Computed properties of ReRu2Pt (P-6m2)

This crystal was built from MoRu2Pt (P-6m2; itself made from Ru by substitution) by replacing Mo by Re.

We optimised the atoms and lattice with plane-wave PBEsol, keeping the symmetry. For comparison we relaxed it with the machine-learned potential PET-OMat-S.

Computing times, on virtual CPUs of a shared Intel Xeon (Granite Rapids) server
Method | k-points | One run
PBEsol | 14×14×4 | 49 s on 1 CPU
r2SCAN | 14×14×4 | 19 s on 1 CPU
PET-OMat-S | n/a | under 1 s on 1 CPU
One run is the wall time to compute the 4-atom cell from scratch, at fixed geometry with those k-points, plus any analysis of its bands, orbitals and charges, which differs between methods.

The plasma energy is the unscreened one, from the bands' slopes on the Fermi surface, which was sampled on a fine grid of its own, and not on the k-mesh. It is not the plasmon's energy, which is shifted by transitions between bands. Among metals that have been measured, Drude fits to optical data mostly come within 10% of such values for simple and noble metals. They are up to about 40% lower for transition metals and their compounds, and lower still for strongly correlated ones. The mean over directions is a root mean square, and can be far from the value in any one direction: here the values in the basal plane and along c differ by a factor of up to 1.6. Spin-orbit coupling can matter with Pt and Re: in tests on metals with 5d elements, it lowered the plasma energy by 5% typically and 17% at most. The resistivity is only the part that phonons cause in a perfect, ordered crystal, by the Boltzmann equation with harmonic phonons and no thermal expansion. In tests, half of 39 compounds measured 1.2 to 2 times PBEsol's, in part from their defects. A third measured more, carbides often several times as much, and a few somewhat less. Spin-orbit coupling is left out, and can matter with Pt or Re: in tests with Ta, W, Re, Ir and Pt, leaving it out put the resistivity 4 to 36% low. The mean over directions is the inverse of the mean conductivity, and is near a polycrystal's value.

data_ReRu2Pt
_symmetry_space_group_name_H-M 'P-6m2'
_symmetry_Int_Tables_number 187
_cell_length_a 2.727
_cell_length_b 2.727
_cell_length_c 8.745
_cell_angle_alpha 90
_cell_angle_beta 90
_cell_angle_gamma 120
loop_
_atom_site_label
_atom_site_fract_x
_atom_site_fract_y
_atom_site_fract_z
Re1 0.6667 0.3333 0.5
Ru1 0 0 0.2611
Pt1 0.6667 0.3333 0

At 0 K, PBEsol finds no imaginary vibration in a supercell of 128 atoms.

Property | Method and value
Formation energy (eV/atom) | PBEsol gives −0.080, PET-OMat-S gives −0.083
Volume per atom (Å³) | PBEsol gives 14.08, PET-OMat-S gives 14.56
Resistivity from phonons at 300 K (mean over directions), in μΩ cm | PBEsol gives 16.5
Drude plasma energy (mean over directions), in eV | PBEsol gives 6.55

It has no band gap in PBEsol, and the states at the Fermi level are mainly Ru d and Pt d.